Relaxed structures: Ti4CuAl3

In Ti4CuAl3, every Ti atom was replaced by Mo, Ta or W. Each began in the structure of Ti4CuAl3, and the atoms and the lattice relaxed within its symmetry.

Ti4CuAl3 (P3m1), relaxed in r2SCAN+SOC:
{"group": "P3m1", "cell": {"a": 2.876, "c": 17.927}, "sites": [["Al", "1b", "1/3", "2/3", 0.0552], ["Al", "1b", "1/3", "2/3", 0.3095], ["Al", "1c", "2/3", "1/3", 0.9278], ["Cu", "1b", "1/3", "2/3", 0.8189], ["Ti", "1b", "1/3", "2/3", 0.5699], ["Ti", "1c", "2/3", "1/3", 0.1816], ["Ti", "1c", "2/3", "1/3", 0.4393], ["Ti", "1c", "2/3", "1/3", 0.6978]]}

Ti4CuAl3 (P3m1), relaxed in HSE06:
{"group": "P3m1", "cell": {"a": 2.888, "c": 17.905}, "sites": [["Al", "1b", "1/3", "2/3", 0.0573], ["Al", "1b", "1/3", "2/3", 0.3099], ["Al", "1c", "2/3", "1/3", 0.9289], ["Cu", "1b", "1/3", "2/3", 0.8177], ["Ti", "1b", "1/3", "2/3", 0.5689], ["Ti", "1c", "2/3", "1/3", 0.1829], ["Ti", "1c", "2/3", "1/3", 0.4395], ["Ti", "1c", "2/3", "1/3", 0.6948]]}

Mo4CuAl3 (P3m1), unstable to distortion according to a learned potential, relaxed in PBEsol:
{"group": "P3m1", "cell": {"a": 2.78, "c": 17.832}, "sites": [["Al", "1b", "1/3", "2/3", 0.0615], ["Al", "1b", "1/3", "2/3", 0.3086], ["Al", "1c", "2/3", "1/3", 0.931], ["Cu", "1b", "1/3", "2/3", 0.8194], ["Mo", "1b", "1/3", "2/3", 0.5648], ["Mo", "1c", "2/3", "1/3", 0.1838], ["Mo", "1c", "2/3", "1/3", 0.4339], ["Mo", "1c", "2/3", "1/3", 0.6971]]}

Mo4CuAl3 (P3m1), unstable to distortion according to a learned potential, relaxed in r2SCAN+SOC:
{"group": "P3m1", "cell": {"a": 2.786, "c": 17.978}, "sites": [["Al", "1b", "1/3", "2/3", 0.0605], ["Al", "1b", "1/3", "2/3", 0.3073], ["Al", "1c", "2/3", "1/3", 0.9322], ["Cu", "1b", "1/3", "2/3", 0.8215], ["Mo", "1b", "1/3", "2/3", 0.5648], ["Mo", "1c", "2/3", "1/3", 0.1826], ["Mo", "1c", "2/3", "1/3", 0.4324], ["Mo", "1c", "2/3", "1/3", 0.6988]]}

Mo4CuAl3 (P3m1), unstable to distortion according to a learned potential, relaxed in HSE06:
{"group": "P3m1", "cell": {"a": 2.773, "c": 18.077}, "sites": [["Al", "1b", "1/3", "2/3", 0.0621], ["Al", "1b", "1/3", "2/3", 0.3067], ["Al", "1c", "2/3", "1/3", 0.9341], ["Cu", "1b", "1/3", "2/3", 0.8218], ["Mo", "1b", "1/3", "2/3", 0.5637], ["Mo", "1c", "2/3", "1/3", 0.1829], ["Mo", "1c", "2/3", "1/3", 0.4308], ["Mo", "1c", "2/3", "1/3", 0.6979]]}

Ta4CuAl3 (P3m1), unstable to distortion according to a learned potential, relaxed in PBEsol:
{"group": "P3m1", "cell": {"a": 2.87, "c": 18.42}, "sites": [["Al", "1b", "1/3", "2/3", 0.0553], ["Al", "1b", "1/3", "2/3", 0.3035], ["Al", "1c", "2/3", "1/3", 0.932], ["Cu", "1b", "1/3", "2/3", 0.8258], ["Ta", "1b", "1/3", "2/3", 0.568], ["Ta", "1c", "2/3", "1/3", 0.1793], ["Ta", "1c", "2/3", "1/3", 0.4296], ["Ta", "1c", "2/3", "1/3", 0.7065]]}

Ta4CuAl3 (P3m1), unstable to distortion according to a learned potential, relaxed in r2SCAN+SOC:
{"group": "P3m1", "cell": {"a": 2.884, "c": 18.462}, "sites": [["Al", "1b", "1/3", "2/3", 0.0549], ["Al", "1b", "1/3", "2/3", 0.3033], ["Al", "1c", "2/3", "1/3", 0.9326], ["Cu", "1b", "1/3", "2/3", 0.8265], ["Ta", "1b", "1/3", "2/3", 0.5679], ["Ta", "1c", "2/3", "1/3", 0.1789], ["Ta", "1c", "2/3", "1/3", 0.4294], ["Ta", "1c", "2/3", "1/3", 0.7065]]}

Ta4CuAl3 (P3m1), unstable to distortion according to a learned potential, relaxed in HSE06:
{"group": "P3m1", "cell": {"a": 2.895, "c": 18.527}, "sites": [["Al", "1b", "1/3", "2/3", 0.0566], ["Al", "1b", "1/3", "2/3", 0.3032], ["Al", "1c", "2/3", "1/3", 0.9342], ["Cu", "1b", "1/3", "2/3", 0.8264], ["Ta", "1b", "1/3", "2/3", 0.5667], ["Ta", "1c", "2/3", "1/3", 0.1794], ["Ta", "1c", "2/3", "1/3", 0.4288], ["Ta", "1c", "2/3", "1/3", 0.7047]]}

W4CuAl3 (P3m1), unstable to distortion according to a learned potential, relaxed in PBEsol:
{"group": "P3m1", "cell": {"a": 2.789, "c": 17.927}, "sites": [["Al", "1b", "1/3", "2/3", 0.06], ["Al", "1b", "1/3", "2/3", 0.3076], ["Al", "1c", "2/3", "1/3", 0.9313], ["Cu", "1b", "1/3", "2/3", 0.8209], ["W", "1b", "1/3", "2/3", 0.5655], ["W", "1c", "2/3", "1/3", 0.1824], ["W", "1c", "2/3", "1/3", 0.4325], ["W", "1c", "2/3", "1/3", 0.6998]]}

W4CuAl3 (P3m1), unstable to distortion according to a learned potential, relaxed in r2SCAN+SOC:
{"group": "P3m1", "cell": {"a": 2.795, "c": 18.001}, "sites": [["Al", "1b", "1/3", "2/3", 0.0592], ["Al", "1b", "1/3", "2/3", 0.3067], ["Al", "1c", "2/3", "1/3", 0.9324], ["Cu", "1b", "1/3", "2/3", 0.8224], ["W", "1b", "1/3", "2/3", 0.5655], ["W", "1c", "2/3", "1/3", 0.1817], ["W", "1c", "2/3", "1/3", 0.4316], ["W", "1c", "2/3", "1/3", 0.7006]]}

W4CuAl3 (P3m1), unstable to distortion according to a learned potential, relaxed in HSE06:
{"group": "P3m1", "cell": {"a": 2.791, "c": 18.084}, "sites": [["Al", "1b", "1/3", "2/3", 0.0609], ["Al", "1b", "1/3", "2/3", 0.3062], ["Al", "1c", "2/3", "1/3", 0.9338], ["Cu", "1b", "1/3", "2/3", 0.8226], ["W", "1b", "1/3", "2/3", 0.5645], ["W", "1c", "2/3", "1/3", 0.1818], ["W", "1c", "2/3", "1/3", 0.4305], ["W", "1c", "2/3", "1/3", 0.6995]]}

Mo4CuAl3 (P3m1), held on the lattice of Ti4CuAl3, relaxed in r2SCAN:
{"group": "P3m1", "cell": {"a": 2.876, "c": 17.929}, "sites": [["Al", "1b", "1/3", "2/3", 0.0621], ["Al", "1b", "1/3", "2/3", 0.3087], ["Al", "1c", "2/3", "1/3", 0.9309], ["Cu", "1b", "1/3", "2/3", 0.8194], ["Mo", "1b", "1/3", "2/3", 0.5645], ["Mo", "1c", "2/3", "1/3", 0.1839], ["Mo", "1c", "2/3", "1/3", 0.4336], ["Mo", "1c", "2/3", "1/3", 0.6969]]}

Mo4CuAl3 (P3m1), held on the lattice of Ti4CuAl3, relaxed in PBEsol:
{"group": "P3m1", "cell": {"a": 2.854, "c": 17.869}, "sites": [["Al", "1b", "1/3", "2/3", 0.0634], ["Al", "1b", "1/3", "2/3", 0.31], ["Al", "1c", "2/3", "1/3", 0.9295], ["Cu", "1b", "1/3", "2/3", 0.817], ["Mo", "1b", "1/3", "2/3", 0.5645], ["Mo", "1c", "2/3", "1/3", 0.1852], ["Mo", "1c", "2/3", "1/3", 0.4352], ["Mo", "1c", "2/3", "1/3", 0.6951]]}

Mo4CuAl3 (P3m1), held on the lattice of Ti4CuAl3, relaxed in r2SCAN+SOC:
{"group": "P3m1", "cell": {"a": 2.876, "c": 17.926}, "sites": [["Al", "1b", "1/3", "2/3", 0.0621], ["Al", "1b", "1/3", "2/3", 0.3087], ["Al", "1c", "2/3", "1/3", 0.9309], ["Cu", "1b", "1/3", "2/3", 0.8194], ["Mo", "1b", "1/3", "2/3", 0.5645], ["Mo", "1c", "2/3", "1/3", 0.1839], ["Mo", "1c", "2/3", "1/3", 0.4337], ["Mo", "1c", "2/3", "1/3", 0.6969]]}

Mo4CuAl3 (P3m1), held on the lattice of Ti4CuAl3, relaxed in HSE06:
{"group": "P3m1", "cell": {"a": 2.888, "c": 17.908}, "sites": [["Al", "1b", "1/3", "2/3", 0.0645], ["Al", "1b", "1/3", "2/3", 0.309], ["Al", "1c", "2/3", "1/3", 0.9325], ["Cu", "1b", "1/3", "2/3", 0.8187], ["Mo", "1b", "1/3", "2/3", 0.5627], ["Mo", "1c", "2/3", "1/3", 0.185], ["Mo", "1c", "2/3", "1/3", 0.4328], ["Mo", "1c", "2/3", "1/3", 0.6948]]}
